Orthorhombic HfNbN2 from first principles

This crystal was built from TaNbN2 (Pmma; itself made from NbN by substitution) by replacing Ta by Hf.

Our DFT code relaxed the cell in r2SCAN, with our DFT code's soft PAW datasets, plane waves to 500 eV, Gaussian smearing of 0.1 eV. A copy was also relaxed with the hybrid HSE06 (our DFT code).

Computing times, on virtual CPUs of a shared AMD EPYC server
Method | k-points | One run
r2SCAN (our DFT code) | 7×13×8 | 85 s on 1 CPU
MS-B86bl (VASP) | 7×13×8 | not given
SCAN (VASP) | 7×13×8 | not given
HSE06 (our DFT code) | 6×11×7 | 64 s on 6 CPUs
PBEsol+DMFT (w2dynamics) | 12×6×6 | not given
One run is the wall time to compute the 8-atom cell from scratch, at fixed geometry with those k-points, plus any analysis of its bands, orbitals and charges, which differs between methods. DMFT's k-points and times are for primitive cells, which can have fewer atoms, and one run covers its bands and all the iterations of its loop.

The resistivity is only the part that phonons cause in a perfect, ordered crystal, by the Boltzmann equation with harmonic phonons and no thermal expansion. In tests, half of 74 compounds measured 1.1 to 2 times r2SCAN's value, or 1.2 to 2.1 times PBEsol's, in part from their defects. A quarter measured more, carbides often several times as much, and a few about a third less than was computed. Spin-orbit coupling is left out, and can matter with Hf: in tests with Ta, W, Re, Ir and Pt, leaving it out put the resistivity 4 to 36% low. The mean over directions is the inverse of the mean conductivity, and is near a polycrystal's value. HSE06 tends to make a metal's bands too wide and its moments too large, so a GGA is often nearer to measurement.

The crystal is orthorhombic (Pmma). Its primitive cell in JSON:
{"lattice_angstrom": [[5.51, 0.0, 0.0], [0.0, 3.0546, 0.0], [0.0, 0.0, 5.2918]], "species": ["N", "N", "N", "N", "Nb", "Nb", "Hf", "Hf"], "fractional": [[0.5, 0.0, 0.0], [0.0, 0.0, 0.0], [0.5, 0.5, 0.5], [0.0, 0.5, 0.5], [0.75, 0.5, 0.8355], [0.25, 0.5, 0.1645], [0.75, 0.0, 0.3324], [0.25, 0.0, 0.6676]]}

Formation energy (eV/atom): r2SCAN gives −1.550, HSE06 gives −1.454
Volume per atom (Å³): r2SCAN gives 11.13, HSE06 gives 11.01
Resistivity from phonons at 300 K (mean over directions), in μΩ cm: r2SCAN gives 33.7

It has no band gap in r2SCAN, and the states at the Fermi level are mainly Nb d and Hf d. It has none in HSE06 either. Dynamical mean-field theory (PBEsol+DMFT in w2dynamics; U = 3.1 eV and J = 0.48 eV on Nb d; a static U of 6 eV on N p) describes the paramagnet at 600 K. Such results depend on U and J, and some true Mott insulators stay metals. The paramagnet is a Fermi liquid. It has a mass enhancement of 1.1 and no large unscreened d moment.

At 0 K, r2SCAN finds no imaginary vibration in a supercell of 128 atoms.